Relaxed structures from a DFT study of interstitial Pd in Si2ON2 (Cmc21)

They can include metastable forms and reference structures, such as a clean host or a free molecule. Learned potentials proposed many of the starting structures, and made any amorphous part.

A periodic cell (N32O16PdSi32, charge +1, atomic moments summing to 0.9 μB), relaxed in r2SCAN:
81
Lattice="8.8846 -5.5009 0 -8.8846 -5.5009 0 0 -5.5009 -9.712" pbc="T T T"
Si -2.874 -12.868 -9.702
Si 2.858 -12.935 -9.7
Si -7.32 -10.154 -9.697
Si -1.553 -10.154 -9.697
Si 1.568 -10.161 -9.696
Si 7.328 -10.161 -9.695
Pd 4.444 -10.131 -9.669
Si -2.846 -7.434 -9.7
Si 2.887 -7.366 -9.703
O 4.448 -12.589 -9.457
O -0.007 -15.285 -9.438
O -4.436 -12.49 -9.442
O 0.019 -9.783 -9.437
N -2.595 -14.444 -8.945
N 2.507 -14.431 -8.936
N -6.977 -11.679 -8.945
N -1.895 -11.679 -8.945
N 1.955 -11.667 -8.946
N 6.941 -11.667 -8.945
N -2.495 -8.931 -8.936
N 2.609 -8.943 -8.946
Si -1.544 -11.805 -7.262
Si 1.59 -11.812 -7.263
Si -6.006 -9.068 -7.26
Si -2.868 -9.069 -7.26
Si -1.579 -6.312 -7.262
Si 1.555 -6.304 -7.263
Si 2.881 -9.046 -7.215
Si 6.016 -9.045 -7.215
O 0.023 -12.14 -7.016
O -4.437 -9.409 -7.02
O -0.012 -6.641 -7.017
O 4.448 -9.335 -6.898
N -2.472 -13.037 -6.508
N 2.526 -13.045 -6.523
N -6.954 -10.297 -6.517
N -1.92 -10.296 -6.516
N 1.951 -10.297 -6.516
N 6.945 -10.298 -6.515
N -2.514 -7.545 -6.522
N 2.485 -7.536 -6.509
Si -1.542 -10.151 -4.846
Si 1.592 -10.149 -4.834
Si -6.009 -7.401 -4.846
Si -2.863 -7.401 -4.845
Si 2.877 -7.387 -4.835
Si 6.02 -7.387 -4.834
Si -1.58 -4.649 -4.834
Si 1.554 -4.65 -4.846
O 0.025 -9.832 -4.589
O -4.436 -7.111 -4.576
O 4.449 -7.051 -4.607
O -0.012 -4.332 -4.588
N -1.934 -11.653 -4.081
N 1.965 -11.657 -4.084
N -6.433 -8.896 -4.099
N -2.44 -8.896 -4.098
N 2.517 -8.905 -4.088
N 6.38 -8.905 -4.087
N -1.952 -6.156 -4.083
N 1.946 -6.152 -4.082
Si 2.879 -9.065 -2.415
Si -2.847 -9.047 -2.449
Si -7.305 -6.304 -2.416
Si -1.568 -6.305 -2.415
Si 1.577 -6.315 -2.415
Si 7.319 -6.315 -2.414
Si -2.868 -3.564 -2.414
Si 2.858 -3.546 -2.45
O -4.437 -9.394 -2.327
O 0.007 -12.121 -2.155
O 4.448 -9.392 -2.154
O 0.005 -6.621 -2.155
N 1.945 -10.3 -1.654
N -6.372 -7.552 -1.655
N -2.501 -7.553 -1.655
N 2.5 -7.555 -1.659
N 6.396 -7.555 -1.658
N -1.934 -4.799 -1.654
N -1.975 -10.305 -1.644
N 1.984 -4.803 -1.646

A periodic cell (N32O16PdSi32), relaxed in r2SCAN:
81
Lattice="8.8846 -5.5009 0 -8.8846 -5.5009 0 0 -5.5009 -9.712" pbc="T T T"
Si -1.546 -10.163 -9.709
Si 1.551 -10.165 -9.708
O 0.004 -15.364 -9.462
O -4.429 -12.588 -9.461
O 4.434 -12.587 -9.463
O 0.003 -9.736 -9.411
N -2.515 -14.453 -8.963
N 2.52 -14.452 -8.962
N -6.939 -11.698 -8.963
N 6.944 -11.698 -8.963
N -2.525 -8.947 -8.966
N 2.531 -8.949 -8.966
N -1.939 -11.677 -8.931
N 1.94 -11.68 -8.932
Si -6.017 -9.084 -7.283
Si -2.882 -9.081 -7.288
Si 2.888 -9.081 -7.287
Si 6.023 -9.083 -7.285
Si -1.57 -6.338 -7.289
Si 1.574 -6.339 -7.289
Si -1.566 -11.821 -7.247
Si 1.57 -11.82 -7.247
O -4.45 -9.404 -7.021
O 4.455 -9.404 -7.02
O 0.002 -6.669 -7.045
O 0.002 -12.079 -6.887
N -2.482 -13.079 -6.528
N 2.487 -13.079 -6.528
N -6.947 -10.325 -6.541
N -1.962 -10.31 -6.519
N 1.967 -10.311 -6.52
N 6.952 -10.323 -6.541
N -2.506 -7.57 -6.538
N 2.511 -7.57 -6.537
Si -1.569 -10.163 -4.853
Si 1.575 -10.163 -4.853
Si -6.034 -7.428 -4.854
Si -2.891 -7.425 -4.867
Si 2.897 -7.426 -4.866
Si 6.039 -7.428 -4.853
Si -1.573 -4.683 -4.866
Si 1.578 -4.683 -4.866
O 0.003 -9.826 -4.614
O -4.462 -7.113 -4.62
O 4.468 -7.112 -4.619
O 0.003 -4.391 -4.614
N -1.932 -11.679 -4.101
N 1.938 -11.679 -4.101
N -6.411 -8.932 -4.099
N -2.509 -8.931 -4.104
N 2.515 -8.932 -4.103
N 6.416 -8.932 -4.099
N -1.997 -6.171 -4.115
N 2.002 -6.172 -4.115
Si -1.581 -6.346 -2.457
Si 1.584 -6.345 -2.458
Si -2.894 -9.087 -2.438
Si 2.899 -9.086 -2.436
O 0.002 -6.746 -2.401
Si -7.309 -6.33 -2.427
Si 7.315 -6.329 -2.427
Si -2.843 -3.59 -2.429
Si 2.848 -3.592 -2.429
O 0.003 -12.149 -2.17
O -4.464 -9.439 -2.191
O 4.469 -9.435 -2.188
N -1.95 -10.317 -1.677
N 1.957 -10.319 -1.677
N -6.383 -7.576 -1.675
N -2.539 -7.564 -1.697
N 2.539 -7.564 -1.695
N 6.389 -7.575 -1.675
N -1.894 -4.83 -1.676
N 1.898 -4.83 -1.675
Si -2.856 -7.432 -0.006
Si 2.861 -7.432 -0.006
Pd -0.007 -7.291 -0.007
Si -7.297 -4.685 -0.005
Si 7.303 -4.686 -0.005
Si -2.881 -1.929 -0.004
Si 2.887 -1.93 -0.003

A periodic cell (N32O16PdSi32, charge -1, atomic moments summing to 0.7 μB), relaxed in r2SCAN:
81
Lattice="8.8846 -5.5009 0 -8.8846 -5.5009 0 0 -5.5009 -9.712" pbc="T T T"
Si 3.104 -12.825 -9.648
Si 5.838 -12.827 -9.65
O 0.042 -15.336 -9.488
O -4.413 -12.6 -9.471
O 0.015 -9.832 -9.486
N -2.454 -14.421 -8.984
N 2.563 -14.41 -8.994
N -6.905 -11.661 -8.985
N -1.919 -11.664 -8.986
N 1.964 -11.664 -8.967
N 6.978 -11.667 -8.968
N -2.508 -8.913 -8.996
N 2.512 -8.917 -8.983
O 4.472 -12.764 -8.607
Si -1.548 -11.804 -7.314
Si 1.6 -11.82 -7.308
Si -5.954 -9.053 -7.323
Si -2.874 -9.055 -7.325
Si 2.895 -9.066 -7.313
Si 6.048 -9.068 -7.313
Si -1.542 -6.322 -7.309
Si 1.606 -6.301 -7.313
O 0.022 -12.123 -7.051
O 4.471 -9.372 -7.073
O 0.037 -6.623 -7.054
O -4.414 -9.453 -6.96
N -2.462 -13.058 -6.557
N -6.908 -10.298 -6.559
N -1.92 -10.3 -6.56
N 2.521 -7.554 -6.557
N 2.488 -13.072 -6.535
N 1.984 -10.308 -6.548
N 6.958 -10.31 -6.549
N -2.43 -7.575 -6.536
Si -1.536 -10.163 -4.892
Si 1.616 -10.16 -4.879
Si -5.992 -7.419 -4.887
Si -2.835 -7.421 -4.888
Si 2.895 -7.406 -4.884
Si 6.05 -7.408 -4.884
Si -1.557 -4.662 -4.88
Si 1.595 -4.66 -4.891
O 4.473 -7.07 -4.655
O 0.039 -9.844 -4.641
O -4.413 -7.117 -4.647
O 0.019 -4.345 -4.64
N -1.906 -11.672 -4.124
N 2.002 -11.663 -4.122
N -6.377 -8.919 -4.12
N -2.451 -8.922 -4.121
N 2.534 -8.916 -4.129
N 6.41 -8.918 -4.13
N -1.943 -6.165 -4.123
N 1.968 -6.168 -4.122
Si -2.818 -9.069 -2.456
Si -7.25 -6.308 -2.451
Si -1.576 -6.311 -2.452
Si 2.874 -3.567 -2.454
Si 2.89 -9.054 -2.443
Si 1.568 -6.332 -2.444
Si 7.375 -6.333 -2.444
Si -2.83 -3.554 -2.444
O 0.068 -12.142 -2.225
O -4.415 -9.424 -2.243
O 4.472 -9.382 -2.228
O -0.009 -6.646 -2.228
N -1.868 -10.295 -1.71
N 1.992 -10.313 -1.693
N -6.329 -7.554 -1.697
N -2.497 -7.557 -1.697
N 2.434 -7.592 -1.679
N 6.511 -7.595 -1.679
N -1.933 -4.815 -1.694
N 1.922 -4.792 -1.71
Pd 4.471 -6.258 -1.482
Si -2.838 -7.41 -0.017
Si 1.587 -4.673 -0.016
Si 7.354 -4.676 -0.017
Si -7.26 -4.626 -0.02
Si -1.567 -4.629 -0.021
Si 2.897 -1.907 -0.016

A periodic cell (N32O16PdSi32, charge -2), relaxed in r2SCAN:
81
Lattice="8.8846 -5.5009 0 -8.8846 -5.5009 0 0 -5.5009 -9.712" pbc="T T T"
Si 3.173 -12.794 -9.655
Si 5.77 -12.795 -9.655
O 0.042 -15.353 -9.525
O -4.413 -12.626 -9.491
O 0.016 -9.85 -9.524
N -2.437 -14.423 -8.983
N 2.575 -14.413 -9.007
N -6.902 -11.665 -8.99
N -1.923 -11.667 -8.991
N 1.946 -11.685 -8.955
N 6.996 -11.687 -8.955
N -2.518 -8.915 -9.008
N 2.495 -8.92 -8.982
O 4.472 -12.89 -8.459
Si -1.559 -11.795 -7.317
Si 1.588 -11.829 -7.308
Si 2.892 -9.073 -7.318
Si 6.05 -9.073 -7.319
Si -5.92 -9.037 -7.346
Si -2.907 -9.038 -7.347
Si -1.531 -6.33 -7.309
Si 1.617 -6.293 -7.317
O 4.471 -9.381 -7.087
O 0.007 -12.117 -7.03
O 0.05 -6.615 -7.031
O -4.414 -9.508 -6.904
N -2.471 -13.058 -6.566
N -6.901 -10.289 -6.571
N -1.926 -10.29 -6.572
N 2.529 -7.556 -6.565
N 2.471 -13.081 -6.532
N 1.985 -10.314 -6.549
N 6.957 -10.315 -6.55
N -2.413 -7.582 -6.533
Si -1.534 -10.17 -4.907
Si 1.624 -10.164 -4.882
Si -5.996 -7.431 -4.896
Si -2.83 -7.432 -4.896
Si 2.897 -7.411 -4.889
Si 6.047 -7.412 -4.889
Si -1.566 -4.665 -4.883
Si 1.593 -4.668 -4.907
O 0.044 -9.858 -4.651
O -4.412 -7.148 -4.66
O 4.472 -7.076 -4.66
O 0.014 -4.357 -4.651
N -1.909 -11.676 -4.137
N 2.02 -11.666 -4.127
N -6.396 -8.922 -4.124
N -2.43 -8.923 -4.125
N 2.538 -8.921 -4.136
N 6.405 -8.923 -4.136
N -1.96 -6.166 -4.128
N 1.968 -6.174 -4.137
Si -2.802 -9.069 -2.467
Si -7.241 -6.303 -2.459
Si -1.585 -6.304 -2.459
Si 2.859 -3.567 -2.466
Si 2.879 -9.031 -2.436
Si 1.579 -6.356 -2.449
Si 7.365 -6.357 -2.449
Si -2.821 -3.531 -2.436
O 0.076 -12.101 -2.261
O -4.414 -9.366 -2.285
O -0.017 -6.6 -2.261
O 4.471 -9.308 -2.231
N -1.888 -10.311 -1.717
N 2.031 -10.332 -1.695
N -6.35 -7.566 -1.699
N -2.476 -7.568 -1.7
N 2.355 -7.629 -1.669
N 6.588 -7.63 -1.669
N -1.974 -4.833 -1.695
N 1.945 -4.81 -1.716
Pd 4.472 -5.892 -1.161
Si -2.829 -7.419 -0.022
Si 1.597 -4.7 -0.018
Si 7.345 -4.702 -0.019
Si -7.25 -4.62 -0.03
Si -1.577 -4.622 -0.031
Si 2.888 -1.917 -0.022

A periodic cell (N32O16PdSi32, charge -3, atomic moments summing to 0.5 μB), relaxed in r2SCAN:
81
Lattice="8.8846 -5.5009 0 -8.8846 -5.5009 0 0 -5.5009 -9.712" pbc="T T T"
Si 3.297 -12.838 -9.68
Si 5.647 -12.845 -9.676
O 0.01 -15.394 -9.522
O -4.413 -12.632 -9.52
O 0.046 -9.89 -9.519
N -2.426 -14.421 -8.972
N 2.555 -14.423 -8.998
N -6.903 -11.667 -8.987
N -1.921 -11.672 -8.988
N 1.971 -11.731 -8.97
N 6.975 -11.737 -8.968
N -2.5 -8.929 -8.998
N 2.484 -8.915 -8.973
O 4.472 -12.909 -8.294
Si -5.896 -9.016 -7.357
Si -2.93 -9.022 -7.356
Si -1.56 -11.79 -7.315
Si 1.596 -11.843 -7.33
Si 2.89 -9.073 -7.318
Si 6.052 -9.077 -7.317
Si -1.537 -6.347 -7.328
Si 1.619 -6.285 -7.315
O 4.471 -9.365 -7.071
O 0.009 -12.108 -7.033
O 0.051 -6.606 -7.032
O -4.414 -9.543 -6.874
N -2.465 -13.062 -6.564
N -6.889 -10.284 -6.575
N -1.939 -10.289 -6.574
N 1.991 -10.324 -6.556
N 6.949 -10.328 -6.555
N 2.525 -7.556 -6.564
N 2.451 -13.087 -6.518
N -2.39 -7.593 -6.517
Si -1.543 -10.17 -4.918
Si 1.619 -10.169 -4.891
Si -6.002 -7.423 -4.894
Si -2.824 -7.427 -4.893
Si 2.893 -7.415 -4.889
Si 6.051 -7.419 -4.888
Si -1.561 -4.672 -4.891
Si 1.601 -4.663 -4.919
O 0.038 -9.872 -4.667
O -4.412 -7.141 -4.671
O 4.473 -7.108 -4.661
O 0.019 -4.37 -4.668
N -1.925 -11.669 -4.142
N 2.013 -11.661 -4.117
N -6.419 -8.907 -4.127
N -2.411 -8.913 -4.127
N 2.508 -8.917 -4.141
N 6.433 -8.922 -4.14
N -1.952 -6.165 -4.117
N 1.985 -6.163 -4.143
Si -2.796 -9.049 -2.474
Si -7.278 -6.292 -2.45
Si -1.548 -6.298 -2.45
Si 1.625 -6.349 -2.451
Si 2.848 -3.545 -2.474
O -4.416 -9.236 -2.37
Si 2.894 -9.042 -2.442
Si 7.318 -6.353 -2.449
Si -2.837 -3.545 -2.441
O 0.036 -12.11 -2.266
O 4.47 -9.443 -2.346
O 0.023 -6.61 -2.265
N -1.895 -10.299 -1.729
N 1.993 -10.313 -1.694
N -6.389 -7.556 -1.691
N -2.438 -7.561 -1.691
N 2.462 -7.598 -1.699
N 6.485 -7.605 -1.697
N -1.938 -4.818 -1.693
N 1.947 -4.795 -1.728
Pd 4.483 -5.618 -0.943
Si -2.82 -7.424 -0.021
Si 1.642 -4.737 -0.017
Si 7.298 -4.742 -0.017
Si -7.272 -4.618 -0.017
Si -1.556 -4.622 -0.017
Si 2.879 -1.919 -0.021

A periodic cell (N32O16PdSi32, charge +1, atomic moments summing to 0.9 μB), relaxed in r2SCAN:
81
Lattice="8.8846 -5.5009 0 -8.8846 -5.5009 0 0 -5.5009 -9.712" pbc="T T T"
Si 2.901 -12.937 -9.657
Si -2.841 -7.446 -9.653
O -0.015 -15.342 -9.51
O -4.413 -12.548 -9.504
O 0.066 -9.838 -9.499
O 4.472 -12.716 -9.284
N -2.506 -14.427 -8.968
N 2.47 -14.435 -8.952
N -6.933 -11.67 -8.964
N -1.893 -11.679 -8.963
N 1.988 -11.669 -8.962
N 6.956 -11.678 -8.96
N 2.558 -8.917 -8.968
N -2.419 -8.945 -8.95
Si -1.531 -11.825 -7.289
Si 1.607 -11.818 -7.284
Si -5.991 -9.077 -7.286
Si -2.841 -9.084 -7.284
Si 2.903 -9.067 -7.289
Si 6.037 -9.073 -7.288
Si -1.55 -6.324 -7.282
Si 1.588 -6.318 -7.29
O -4.417 -9.417 -7.076
O 0.039 -12.148 -7.041
O 4.469 -9.391 -7.017
O 0.019 -6.648 -7.041
N -2.455 -13.068 -6.543
N 2.539 -13.058 -6.537
N -6.919 -10.312 -6.531
N -1.913 -10.319 -6.53
N 1.971 -10.305 -6.536
N 6.967 -10.312 -6.536
N -2.48 -7.565 -6.535
N 2.515 -7.559 -6.544
Si -1.54 -10.16 -4.866
Si 1.596 -10.153 -4.866
Si -5.984 -7.396 -4.866
Si -2.843 -7.402 -4.865
Si 2.894 -7.411 -4.882
Si 6.051 -7.419 -4.882
Si -1.539 -4.66 -4.867
Si 1.598 -4.653 -4.866
O 4.474 -7.081 -4.657
O 0.027 -9.83 -4.601
O -4.413 -7.075 -4.6
O 0.029 -4.331 -4.601
N -1.918 -11.677 -4.111
N 1.961 -11.664 -4.106
N -6.366 -8.908 -4.112
N -2.467 -8.917 -4.112
N 2.529 -8.913 -4.104
N 6.413 -8.922 -4.104
N -1.899 -6.172 -4.105
N 1.984 -6.167 -4.109
Si 2.912 -9.097 -2.443
Si -2.825 -9.014 -2.448
Si -7.31 -6.299 -2.437
Si -1.51 -6.312 -2.437
Si 1.614 -6.309 -2.443
Si 7.334 -6.319 -2.445
Si -2.851 -3.609 -2.443
Si 2.869 -3.506 -2.446
O 0.003 -12.151 -2.163
O 4.472 -9.471 -2.188
O -4.421 -9.294 -2.192
O 0.062 -6.661 -2.164
Pd 4.515 -6.167 -2.064
N -1.999 -10.33 -1.682
N 1.933 -10.282 -1.684
N -6.39 -7.53 -1.671
N -2.435 -7.542 -1.67
N 2.65 -7.52 -1.683
N 6.312 -7.54 -1.678
N -1.874 -4.795 -1.682
N 2.033 -4.812 -1.682
Si -2.841 -7.4 -0.001
Si -7.324 -4.666 -0.005
Si -1.505 -4.674 -0.002
Si 1.637 -4.657 -0.001
Si 7.298 -4.666 -0.001
Si 2.898 -1.892 -0.001

A periodic cell (N64O32PdSi64, charge +2), relaxed in r2SCAN:
161
Lattice="-8.8846 0 9.712 8.8846 0 9.712 -8.8846 11.0019 0" pbc="T T T"
N -2.236 2.202 0.753
N -6.371 7.536 0.759
Si -6.019 7.399 2.436
Si -7.303 10.147 2.441
Si -10.449 10.191 2.445
Si -2.8 1.962 2.465
Si -1.579 4.735 2.539
O -4.443 7.096 2.68
O -8.884 9.848 2.651
N -1.889 0.721 3.191
N 1.951 0.659 3.188
N -2.51 3.473 3.21
N -6.933 6.152 3.188
N -6.391 8.906 3.194
Si -1.545 0.847 4.884
Si 1.59 0.804 4.87
Si -6.008 3.557 4.852
Si -2.872 3.606 4.901
Si -7.302 6.309 4.859
Si -1.559 6.367 4.887
Si -11.749 9.096 4.863
Si -6.011 9.055 4.866
O 0.026 1.164 5.121
O -4.445 3.91 5.124
O -8.866 6.657 5.122
O -4.445 9.406 5.111
N -6.354 2.041 5.603
N 2.531 2.041 5.616
N -2.481 2.09 5.622
N -6.956 4.784 5.606
N -1.939 4.85 5.627
N -6.363 7.537 5.618
N -2.483 7.602 5.63
N -10.822 10.338 5.615
N -6.947 10.29 5.617
Si -5.992 1.892 7.269
Si -2.857 1.935 7.298
Si 2.88 1.894 7.293
Si -7.312 4.639 7.274
Si -1.567 4.686 7.304
Si 1.572 4.653 7.283
Si -11.755 7.443 7.277
Si -6 7.394 7.289
Si -2.863 7.439 7.297
Si -7.314 10.145 7.291
Si -10.451 10.182 7.29
O -4.425 1.593 7.541
O 0.001 4.33 7.54
O -4.427 7.088 7.549
O -8.887 9.834 7.541
O 4.461 1.579 7.556
O -8.895 4.326 7.556
N -6.904 0.642 8.032
N -1.929 0.694 8.043
N 1.951 0.654 8.04
N -6.405 3.388 8.041
N 2.512 3.414 8.036
N -2.522 3.457 8.049
N -6.924 6.136 8.047
N -10.814 6.198 8.042
N -1.922 6.206 8.043
N 1.953 6.157 8.039
N -11.387 8.943 8.046
N -6.391 8.896 8.045
N -2.504 8.962 8.044
Si -7.198 0.765 9.702
Si -1.576 0.842 9.719
Si 1.563 0.791 9.711
Si 7.361 0.776 9.662
Si -6.017 3.534 9.702
Si 2.838 3.549 9.712
Si -2.895 3.608 9.723
Si -7.316 6.306 9.704
Si -1.558 6.342 9.717
Si 1.578 6.308 9.711
Si -10.421 6.407 9.689
Si -14.892 9.033 9.709
Si -6.012 9.039 9.714
Si -11.761 9.093 9.716
Si -2.877 9.082 9.713
O 0 1.143 9.971
O -8.812 1.183 9.966
O 4.437 3.862 10.015
O -4.482 3.965 9.982
O 0.014 6.646 9.968
O -8.865 6.707 9.962
O -13.332 9.398 9.965
O -4.446 9.395 9.974
Pd -9.29 3.246 10.25
N -7.157 4.679 10.442
N -6.337 2.025 10.474
N 2.494 2.038 10.453
N -2.521 2.087 10.46
N -10.714 4.804 10.474
N -1.954 4.838 10.472
N 1.946 4.797 10.466
N -6.342 7.496 10.465
N -11.392 7.564 10.476
N -2.469 7.596 10.473
N -15.823 10.274 10.471
N -10.831 10.327 10.468
N -6.949 10.276 10.462
N -1.958 10.36 10.472
Si -2.857 1.937 12.141
Si 2.903 1.899 12.112
Si 1.584 4.644 12.143
Si -1.554 4.683 12.139
Si -5.974 7.402 12.146
Si -2.84 7.441 12.145
Si -7.296 10.15 12.14
Si -10.444 10.192 12.139
O 4.518 1.601 12.198
Si -5.99 1.891 12.164
Si -7.313 4.656 12.201
Si -11.771 7.465 12.157
O -4.423 1.591 12.416
O 0.011 4.323 12.383
O -4.405 7.092 12.392
O -8.874 9.858 12.398
O -8.894 4.424 12.55
N -1.916 0.705 12.886
N 2.012 0.652 12.893
N -6.388 3.404 12.9
N 2.534 3.402 12.884
N -2.5 3.453 12.886
N -10.845 6.236 12.923
N -6.89 6.156 12.896
N -1.902 6.205 12.887
N -6.373 8.904 12.89
N -11.392 8.967 12.898
N -2.499 8.964 12.897
Si -1.546 0.85 14.556
Si 1.597 0.807 14.558
Si -6.002 3.558 14.583
Si -2.863 3.599 14.554
Si -7.293 6.316 14.571
Si -1.551 6.352 14.56
Si -11.757 9.102 14.574
Si -6.002 9.057 14.565
O 0.029 1.155 14.8
O -4.435 3.907 14.814
O -8.863 6.664 14.798
O -4.437 9.41 14.818
N -2.478 2.091 15.315
N -6.945 4.795 15.32
N -1.937 4.842 15.311
N -6.357 7.544 15.321
N -2.483 7.585 15.322
N -10.824 10.346 15.315
N -6.941 10.292 15.313
Si -2.872 1.934 16.969
Si -1.569 4.7 16.969
Si -6.004 7.395 16.996
Si -7.302 10.138 16.983
Si -10.449 10.174 16.975
O -4.429 7.08 17.25
O -8.882 9.859 17.253
N -1.911 0.709 17.734
N -2.542 3.474 17.717
N -6.384 8.903 17.751
Si -2.919 3.641 19.362

A periodic cell (N64O32PdSi64), relaxed in r2SCAN:
161
Lattice="-8.8846 0 9.712 8.8846 0 9.712 -8.8846 11.0019 0" pbc="T T T"
N -6.383 7.567 0.758
Si -1.564 4.675 2.431
Si -6.013 7.423 2.431
Si -7.31 10.174 2.43
Si -2.869 1.93 2.461
O -4.442 7.094 2.678
O -8.88 9.848 2.689
N -1.948 0.675 3.19
N 1.94 0.685 3.179
N -2.483 3.439 3.199
N -6.945 6.185 3.185
N -6.38 8.935 3.182
Si 1.559 0.83 4.849
Si -1.583 0.824 4.864
Si -6.016 3.585 4.867
Si -2.869 3.585 4.867
Si -7.315 6.331 4.859
Si -1.569 6.331 4.859
Si -11.755 9.076 4.859
Si -6.013 9.081 4.855
O -0.012 1.146 5.099
O -4.442 3.914 5.109
O -8.887 6.657 5.104
O -4.442 9.406 5.105
N -6.379 2.069 5.615
N -2.505 2.068 5.615
N 2.457 2.085 5.599
N -6.947 4.823 5.618
N -1.937 4.822 5.618
N -6.385 7.571 5.613
N -2.498 7.571 5.613
N -10.834 10.317 5.617
N -6.945 10.321 5.604
Si -6.015 1.922 7.29
Si -2.869 1.922 7.29
Si 2.858 1.92 7.262
Si -7.323 4.672 7.289
Si -1.561 4.671 7.289
Si 1.585 4.67 7.286
Si -11.756 7.422 7.287
Si -6.015 7.424 7.286
Si -2.869 7.424 7.285
Si -10.461 10.17 7.288
Si -7.322 10.173 7.275
Si -1.563 10.173 7.275
O 4.442 1.546 7.353
O -4.442 1.601 7.54
O -8.897 4.341 7.536
O 0.012 4.34 7.536
O -4.442 7.102 7.533
O -8.889 9.833 7.527
N -6.946 0.681 8.041
N -1.939 0.681 8.041
N 1.91 0.694 8.016
N -6.391 3.433 8.041
N -2.493 3.432 8.041
N 2.529 3.43 8.04
N -10.832 6.18 8.042
N -6.948 6.185 8.038
N -1.936 6.185 8.038
N 1.948 6.181 8.042
N -11.389 8.932 8.044
N -6.384 8.94 8.037
N -2.499 8.939 8.037
Si -7.322 0.827 9.714
Si -1.562 0.827 9.714
Si 1.587 0.819 9.708
Pd 4.439 0.832 9.703
Si 7.298 0.819 9.708
Si -11.768 3.586 9.72
Si -6.016 3.578 9.712
Si -2.868 3.577 9.712
Si 2.884 3.587 9.719
Si -10.459 6.327 9.714
Si -7.317 6.327 9.712
Si -1.567 6.327 9.712
Si 1.574 6.327 9.714
Si -14.898 9.079 9.717
Si -11.755 9.078 9.717
Si -6.027 9.073 9.713
Si -2.857 9.073 9.713
O -8.895 1.148 9.96
O 0.012 1.147 9.96
O -4.442 3.898 9.955
O 4.442 3.964 10.001
O -8.887 6.655 9.958
O 0.003 6.656 9.958
O -13.326 9.406 9.966
O -4.442 9.362 9.984
N -6.391 2.067 10.464
N -2.493 2.067 10.464
N 2.487 2.082 10.495
N 6.397 2.081 10.494
N -10.817 4.815 10.468
N -6.941 4.819 10.466
N -1.943 4.819 10.466
N 1.932 4.815 10.468
N -11.386 7.566 10.47
N -6.393 7.565 10.468
N -2.492 7.565 10.468
N -15.831 10.318 10.468
N -10.822 10.318 10.467
N -6.964 10.302 10.471
N -1.92 10.302 10.471
Si -6.015 1.923 12.136
Si -2.87 1.923 12.136
Si -7.308 4.674 12.139
Si -1.577 4.674 12.139
Si 1.564 4.676 12.143
Si -11.756 7.422 12.143
Si -6.015 7.423 12.14
Si -2.869 7.423 12.14
Si -10.459 10.174 12.142
Si -7.319 10.169 12.149
Si -1.565 10.169 12.149
Si 2.869 1.93 12.173
O -4.442 1.595 12.38
O -8.878 4.35 12.387
O -0.007 4.35 12.387
O -4.442 7.099 12.38
O -8.889 9.847 12.402
O 4.442 1.657 12.485
N -1.94 0.685 12.891
N 1.948 0.675 12.902
N -6.379 3.436 12.888
N -2.505 3.435 12.888
N 2.483 3.44 12.911
N -10.824 6.185 12.897
N -6.939 6.183 12.896
N -1.945 6.183 12.896
N -11.389 8.934 12.894
N -6.386 8.932 12.898
N -2.498 8.931 12.898
Si -1.559 0.83 14.561
Si 1.583 0.824 14.576
Si -6.019 3.581 14.562
Si -2.865 3.58 14.562
Si -7.31 6.331 14.57
Si -1.574 6.331 14.57
Si -11.755 9.081 14.567
Si -6.013 9.077 14.571
O 0.012 1.146 14.811
O -4.442 3.888 14.809
O -8.881 6.657 14.816
O -4.442 9.402 14.813
N -2.458 2.084 15.312
N -6.935 4.824 15.325
N -1.949 4.824 15.325
N -6.384 7.569 15.326
N -2.5 7.569 15.326
N -10.824 10.321 15.317
N -6.935 10.317 15.329
Si -2.859 1.92 16.974
Si -1.585 4.67 16.998
Si -6.013 7.423 16.999
Si -7.308 10.17 17.001
O -4.442 7.095 17.242
O -8.88 9.833 17.239
N -1.911 0.694 17.728
N -2.529 3.43 17.753
N -6.379 8.932 17.756
